Computed properties of RbKAu2C4 (P-4m2)

This crystal was derived from KCuC2 (P42/mmc) by replacing Cu by Au, then replacing 50% of the K by Rb in an ordered pattern.

How was it computed?
Our DFT code relaxed the cell in r2SCAN, with our DFT code's soft PAW datasets, plane waves to 500 eV, Gaussian smearing of 0.02 eV. That geometry also served for G0W0@r2SCAN (VASP).

Computing times, on virtual CPUs of a shared AMD EPYC server
Method | k-points | One run
r2SCAN (our DFT code) | 5×5×4 | 39 s on 1 CPU
TPSS (VASP) | 5×5×4 | not given
TASK (VASP) | 5×5×4 | not given
HSEsol (VASP) | 3×3×2 | not given
HSE06 (VASP) | 3×3×2 | not given
G0W0@r2SCAN (VASP) | 4×4×2 | not given
evGW@r2SCAN (VASP) | 2×2×2 | not given
G0W0+BSE (VASP) | 6×6×5 | not given
One run is the wall time to compute the 8-atom cell from scratch, at fixed geometry with those k-points, plus any analysis of its bands, orbitals and charges, which differs between methods. The time of a method with +BSE in its name includes its semilocal bands and screening, but not the run whose gap it borrows.

The G0W0@r2SCAN gap is rough, as its basis and k-mesh aren't fully converged. The formation energy's elemental references include diamond-cubic C.

Where are the atoms?
The crystal is tetragonal (P-4m2). Its primitive cell in POSCAR format:
RbKAu2C4
1.0
-5.1584 0 0
0 -5.1584 0
0 0 7.715
C Rb K Au
4 1 1 2
Direct
0.12 0.5 0.5177
0.88 0.5 0.5177
0.5 0.12 0.9823
0.5 0.88 0.9823
0 0 0.25
0 0 0.75
0.5 0.5 0.9808
0.5 0.5 0.5192

What does the calculation predict?
Property | r2SCAN | G0W0@r2SCAN
Band gap (eV) | 2.23 | 3.56
Formation energy (eV/atom) | 0.093 | n/a
Volume per atom (Å³) | 25.66 | n/a
Harmonic-mean electron mass (m_e) | 0.309 | n/a

In r2SCAN the gap is direct; the valence edge is mainly C p and Au d; the conduction edge is mainly C p and Au p. evGW@r2SCAN tends to overestimate gaps. The self-consistent evGW@r2SCAN in the program VASP gives a band gap of 4.06 eV. LDA in our DFT code disagrees on the formation energy, giving 0.334 eV/atom. PBEsol in the program VASP disagrees on the formation energy, giving 0.276 eV/atom. TASK in the program GPAW has no result, as it didn't converge within the allowed steps. Excitons were added by the Bethe-Salpeter equation (G0W0+BSE, in VASP), on r2SCAN bands moved rigidly to the gap of G0W0@r2SCAN. In tests, such excitons' binding energies lay 10 to 90% above those of published calculations. The ions are held still. In a polar crystal their screening weakens the real binding, at times severalfold if it is well under 1 eV. The equation's k-mesh and limited bands can put its refractive index 5% off, or 10% near the absorption edge. Too narrow a borrowed gap puts the excitons too low by as much, and an index too high. In G0W0+BSE, the lowest direct exciton's binding energy is 0.73 eV, the lowest bright exciton's energy is 3.05 eV and the mean refractive index at 589 nm is 2.24. The binding energy counts from the smallest direct gap, and that exciton is dark or weak.

What is known of its stability?
At 0 K, r2SCAN finds a vibration that is very soft or unstable. In r2SCAN it is unstable against its elements.